Relaxed structures: MgCdS2

Films of MgCdS2 with (010) faces were cut to different thicknesses. Each has the bulk's composition, and bare surfaces. Indices refer to the conventional cell of the ordered crystal (Cm). On the cubic axes of the simpler crystal in which Mg and Cd aren't told apart, (010) is of the type {110}. The in-plane lattice was held at the bulk's, and all atoms relaxed.

MgCdS2 (Cm), relaxed in HSE06 (VASP):
{"group": "Cm", "cell": {"a": 13.541, "b": 4.086, "c": 7.055, "beta": 100.14}, "sites": [["Cd", "2a", 0.0032, 0.5, 0.5046], ["Cd", "2a", 0.2499, 0.5, 0.2451], ["Mg", "2a", 0.0003, 0, 0.9995], ["Mg", "2a", 0.2534, 0, 0.754], ["S", "2a", 0.0584, 0.5, 0.1774], ["S", "2a", 0.0699, 0, 0.7017], ["S", "2a", 0.312, 0, 0.4456], ["S", "2a", 0.3164, 0.5, 0.9284]]}

The (010) surface of MgCdS2 (Cm), 4.1 Å film, relaxed in HSE06 (VASP):
16
Lattice="7.0549 0.0069 0 -2.397 13.3272 0 0 0 15.0351" pbc="T T F"
S 3.284 2.378 6.269
S 0.906 5.644 6.365
S -1.311 8.992 6.439
S 3.354 12.384 6.352
Cd 3.668 0.101 7.141
Mg 1.346 3.444 7.116
Mg -1.008 6.772 7.186
Cd 3.689 10.102 7.229
Mg 0.191 0.108 7.849
Cd 4.888 3.439 7.806
Cd 2.469 6.765 7.894
Mg 0.147 10.108 7.919
S -0.113 2.328 8.597
S 4.553 5.721 8.683
S -0.293 12.307 8.67
S 2.086 9.042 8.766

The (010) surface of MgCdS2 (Cm), 4.1 Å film, relaxed in PBEsol (GPAW):
16
Lattice="6.9935 0.0001 0 -2.3889 13.2385 0 0 0 15.0351" pbc="T T F"
S 3.265 2.331 6.262
S 0.897 5.61 6.307
S -1.317 8.953 6.399
S 3.282 12.277 6.37
Cd 3.631 0.1 7.203
Mg 1.354 3.439 7.152
Mg -1.009 6.733 7.178
Cd 3.656 10.022 7.257
Cd 4.85 3.402 7.778
Cd 2.437 6.719 7.832
Mg 0.185 0.113 7.857
Mg 0.16 10.058 7.883
S -0.122 2.333 8.636
S 4.477 5.658 8.665
S -0.298 12.229 8.728
S 2.07 8.951 8.773

The (010) surface of MgCdS2 (Cm), 4.1 Å film, relaxed in r2SCAN (VASP):
16
Lattice="7.0483 0.006 0 -2.3964 13.3102 0 0 0 15.0351" pbc="T T F"
S 3.277 2.368 6.256
S 0.899 5.632 6.344
S -1.309 8.985 6.433
S 3.345 12.367 6.362
Mg 1.35 3.444 7.121
Cd 3.664 0.105 7.168
Mg -1.007 6.764 7.178
Cd 3.689 10.087 7.249
Cd 4.887 3.432 7.786
Mg 0.191 0.109 7.857
Cd 2.465 6.76 7.867
Mg 0.152 10.099 7.914
S -0.111 2.33 8.602
S 4.544 5.712 8.673
S -0.299 12.287 8.691
S 2.079 9.023 8.779

The (010) surface of MgCdS2 (Cm), 6.1 Å film, relaxed in HSE06 (VASP):
24
Lattice="7.0549 0.0069 0 -2.397 13.3272 0 0 0 17.0701" pbc="T T F"
S 3.409 2.506 6.352
S 1.031 5.708 6.37
S -1.14 9.071 6.441
S 3.528 12.53 6.421
Cd 3.678 0.108 6.82
Mg 1.262 3.4 6.801
Mg -1.05 6.738 6.808
Cd 3.728 10.113 6.826
S -0.083 2.38 8.535
Cd 4.522 3.237 8.535
S 4.604 5.8 8.535
Cd 2.125 6.507 8.535
S 2.181 9.076 8.535
Mg -0.135 9.861 8.535
S -0.214 12.332 8.535
Mg 4.552 13.248 8.535
Cd 3.678 0.108 10.25
Cd 3.728 10.113 10.244
Mg 1.262 3.4 10.269
Mg -1.05 6.738 10.262
S -1.14 9.071 10.629
S 3.528 12.53 10.649
S 3.409 2.506 10.718
S 1.031 5.708 10.7

The (010) surface of MgCdS2 (Cm), 6.1 Å film, relaxed in PBEsol (GPAW):
24
Lattice="6.9935 0.0001 0 -2.3889 13.2385 0 0 0 17.0701" pbc="T T F"
S 3.409 2.484 6.347
S 1.04 5.691 6.357
S -1.145 9.026 6.425
S 3.484 12.431 6.408
Mg 1.253 3.378 6.809
Mg -1.062 6.69 6.815
Cd 3.67 0.117 6.873
Cd 3.692 10.047 6.883
S -0.111 2.371 8.535
Cd 4.454 3.195 8.535
S 4.525 5.731 8.535
Cd 2.072 6.437 8.535
S 2.152 8.98 8.535
Mg -0.155 9.785 8.535
S -0.221 12.253 8.535
Mg 4.483 13.149 8.535
Cd 3.67 0.117 10.197
Cd 3.692 10.047 10.187
Mg 1.253 3.378 10.261
Mg -1.062 6.69 10.255
S -1.145 9.026 10.645
S 3.409 2.484 10.724
S 1.04 5.691 10.713
S 3.484 12.431 10.662

The (010) surface of MgCdS2 (Cm), 6.1 Å film, relaxed in r2SCAN (VASP):
24
Lattice="7.0483 0.006 0 -2.3964 13.3102 0 0 0 17.0701" pbc="T T F"
S 3.411 2.506 6.344
S 1.025 5.7 6.361
S -1.139 9.06 6.439
S 3.531 12.52 6.42
Cd 3.682 0.112 6.84
Mg 1.26 3.394 6.795
Mg -1.057 6.727 6.803
Cd 3.728 10.105 6.847
S -0.08 2.38 8.535
Cd 4.512 3.226 8.535
S 4.595 5.791 8.535
Cd 2.11 6.486 8.535
S 2.169 9.054 8.535
Mg -0.139 9.842 8.535
S -0.222 12.308 8.535
Mg 4.549 13.236 8.535
Cd 3.682 0.112 10.23
Cd 3.728 10.105 10.224
Mg 1.26 3.394 10.275
Mg -1.057 6.727 10.267
S -1.139 9.06 10.631
S 3.531 12.52 10.65
S 3.411 2.506 10.726
S 1.025 5.7 10.71

The (010) surface of MgCdS2 (Cm), 8.1 Å film, relaxed in HSE06 (VASP):
32
Lattice="7.0549 0.0069 0 -2.397 13.3272 0 0 0 19.1052" pbc="T T F"
S 3.429 2.501 6.31
S 1.028 5.699 6.333
S -1.166 9.07 6.404
S 3.522 12.541 6.38
Cd 3.702 0.128 6.923
Mg 1.333 3.428 6.917
Mg -1.003 6.767 6.915
Cd 3.742 10.152 6.916
Cd 4.629 3.265 8.382
Cd 2.213 6.567 8.365
Mg -0.119 9.905 8.411
Mg 4.587 13.277 8.423
S -0.021 2.394 8.614
S 4.647 5.815 8.613
S 2.188 9.11 8.581
S -0.197 12.353 8.585
S 3.386 2.447 10.524
S 1.002 5.689 10.52
S -1.219 9.057 10.492
S 3.449 12.479 10.492
Mg 1.08 3.241 10.695
Mg 5.785 6.613 10.682
Cd 3.43 9.928 10.723
Cd 1.015 13.231 10.74
Mg 0.195 0.104 12.19
Cd 4.941 3.488 12.189
Cd 2.503 6.792 12.182
Mg 0.135 10.091 12.188
S 0.033 2.406 12.701
S 4.72 5.877 12.725
S 2.23 9.164 12.795
S -0.171 12.362 12.772

The (010) surface of MgCdS2 (Cm), 8.1 Å film, relaxed in PBEsol (GPAW):
32
Lattice="6.9935 0.0001 0 -2.3889 13.2385 0 0 0 19.1052" pbc="T T F"
S 3.43 2.475 6.316
S 1.041 5.68 6.317
S -1.178 9.024 6.38
S 3.464 12.436 6.376
Mg -1.004 6.722 6.931
Cd 3.69 0.142 6.998
Mg 1.338 3.415 6.955
Cd 3.707 10.084 6.979
Cd 4.576 3.227 8.393
Cd 2.179 6.512 8.36
Mg -0.133 9.839 8.396
Mg 4.516 13.176 8.425
S -0.04 2.382 8.636
S 4.577 5.749 8.621
S 2.163 9.026 8.6
S -0.203 12.279 8.614
S 3.358 2.407 10.506
S 0.991 5.66 10.491
S -1.235 9.001 10.47
S 3.382 12.368 10.485
Mg 1.062 3.219 10.71
Mg 5.711 6.557 10.68
Cd 3.382 9.847 10.712
Cd 0.984 13.132 10.745
Cd 4.901 3.464 12.127
Cd 2.496 6.761 12.107
Mg 0.19 0.103 12.174
Mg 0.144 10.034 12.151
S 0.017 2.404 12.725
S 4.658 5.817 12.729
S 2.235 9.095 12.789
S -0.154 12.299 12.788

The (010) surface of MgCdS2 (Cm), 8.1 Å film, relaxed in r2SCAN (VASP):
32
Lattice="7.0483 0.006 0 -2.3964 13.3102 0 0 0 19.1052" pbc="T T F"
S 3.43 2.502 6.299
S 1.022 5.688 6.319
S -1.165 9.059 6.405
S 3.521 12.529 6.386
Mg 1.332 3.421 6.911
Mg -1.008 6.755 6.905
Cd 3.744 10.144 6.946
Cd 3.709 0.14 6.956
Cd 4.622 3.258 8.378
Cd 2.204 6.549 8.358
Mg -0.121 9.89 8.412
Mg 4.581 13.262 8.43
S -0.019 2.393 8.613
S 4.64 5.809 8.612
S 2.179 9.091 8.592
S -0.203 12.332 8.595
S 3.377 2.436 10.513
S 0.995 5.677 10.511
S -1.217 9.048 10.492
S 3.442 12.464 10.493
Mg 1.077 3.235 10.693
Mg 5.779 6.607 10.675
Cd 3.424 9.913 10.727
Cd 1.006 13.204 10.748
Cd 2.51 6.795 12.149
Mg 0.19 0.1 12.2
Cd 4.942 3.489 12.16
Mg 0.134 10.076 12.194
S 0.033 2.404 12.7
S 4.72 5.874 12.719
S 2.232 9.157 12.807
S -0.176 12.344 12.786

The (010) surface of MgCdS2 (Cm), 10.2 Å film, relaxed in HSE06 (VASP):
40
Lattice="7.0549 0.0069 0 -2.397 13.3272 0 0 0 21.1403" pbc="T T F"
S 3.449 2.528 6.318
S 1.06 5.72 6.34
S -1.12 9.092 6.431
S 3.557 12.567 6.407
Cd 3.723 0.149 6.872
Mg 1.334 3.437 6.866
Mg -0.986 6.776 6.866
Cd 3.777 10.168 6.87
Cd 4.611 3.275 8.433
Cd 2.206 6.56 8.424
S 2.208 9.113 8.514
Mg -0.102 9.899 8.477
S -0.189 12.353 8.517
Mg 4.592 13.281 8.485
S -0.031 2.4 8.552
S 4.653 5.827 8.552
S 3.396 2.473 10.57
Mg 1.067 3.259 10.57
S 1.028 5.712 10.57
Mg 5.794 6.616 10.57
S -1.167 9.073 10.57
Cd 3.472 9.929 10.57
S 3.494 12.501 10.57
Cd 1.043 13.242 10.57
S -0.031 2.4 12.588
S 4.653 5.827 12.589
S 2.208 9.113 12.627
S -0.189 12.353 12.623
Cd 4.611 3.275 12.707
Cd 2.206 6.56 12.717
Mg -0.102 9.899 12.663
Mg 4.592 13.281 12.656
Cd 3.723 0.149 14.268
Mg 1.334 3.437 14.274
Mg -0.986 6.776 14.274
Cd 3.777 10.168 14.271
S -1.12 9.092 14.71
S 3.557 12.567 14.733
S 3.449 2.528 14.822
S 1.06 5.72 14.801

The (010) surface of MgCdS2 (Cm), 10.2 Å film, relaxed in PBEsol (GPAW):
40
Lattice="6.9935 0.0001 0 -2.3889 13.2385 0 0 0 21.1403" pbc="T T F"
S 3.454 2.504 6.326
S 1.078 5.709 6.336
S -1.122 9.051 6.42
S 3.508 12.462 6.403
Cd 3.717 0.16 6.94
Mg 1.338 3.423 6.891
Mg -0.987 6.734 6.884
Cd 3.744 10.099 6.939
Cd 4.554 3.237 8.45
Cd 2.166 6.503 8.438
S 2.185 9.027 8.536
Mg -0.116 9.832 8.482
S -0.192 12.281 8.537
Mg 4.524 13.18 8.49
S -0.052 2.389 8.559
S 4.58 5.76 8.557
S 3.376 2.444 10.57
Mg 1.049 3.236 10.57
S 1.018 5.686 10.57
Mg 5.713 6.558 10.57
S -1.183 9.016 10.57
Cd 3.423 9.851 10.57
S 3.433 12.392 10.57
Cd 1.021 13.153 10.57
S -0.052 2.389 12.582
S 4.58 5.76 12.583
S 2.185 9.027 12.604
S -0.192 12.281 12.603
Mg 4.524 13.18 12.65
Cd 4.554 3.237 12.69
Cd 2.166 6.503 12.702
Mg -0.116 9.832 12.658
Cd 3.717 0.16 14.2
Mg 1.338 3.423 14.25
Cd 3.744 10.099 14.201
Mg -0.987 6.734 14.256
S -1.122 9.051 14.72
S 3.508 12.462 14.737
S 3.454 2.504 14.815
S 1.078 5.709 14.804

The (010) surface of MgCdS2 (Cm), 10.2 Å film, relaxed in r2SCAN (VASP):
40
Lattice="7.0483 0.006 0 -2.3964 13.3102 0 0 0 21.1403" pbc="T T F"
S 3.45 2.528 6.311
S 1.058 5.712 6.331
S -1.116 9.081 6.43
S 3.558 12.556 6.409
Cd 3.728 0.156 6.899
Mg 1.332 3.43 6.863
Mg -0.989 6.764 6.861
Cd 3.78 10.16 6.893
Cd 4.602 3.267 8.435
Cd 2.198 6.544 8.423
S 2.2 9.096 8.519
Mg -0.104 9.884 8.479
S -0.196 12.332 8.522
Mg 4.586 13.267 8.488
S -0.03 2.399 8.554
S 4.647 5.819 8.553
S 3.388 2.469 10.57
Mg 1.062 3.256 10.57
S 1.021 5.703 10.57
Mg 5.782 6.607 10.57
S -1.164 9.06 10.57
Cd 3.47 9.914 10.57
S 3.491 12.486 10.57
Cd 1.041 13.221 10.57
S -0.03 2.399 12.587
S 4.647 5.819 12.588
S 2.2 9.096 12.621
S -0.196 12.332 12.618
Cd 4.602 3.267 12.705
Cd 2.198 6.544 12.717
Mg -0.104 9.884 12.662
Mg 4.586 13.267 12.652
Cd 3.728 0.156 14.241
Cd 3.78 10.16 14.247
Mg 1.332 3.43 14.277
Mg -0.989 6.764 14.28
S -1.116 9.081 14.71
S 3.558 12.556 14.731
S 3.45 2.528 14.829
S 1.058 5.712 14.809
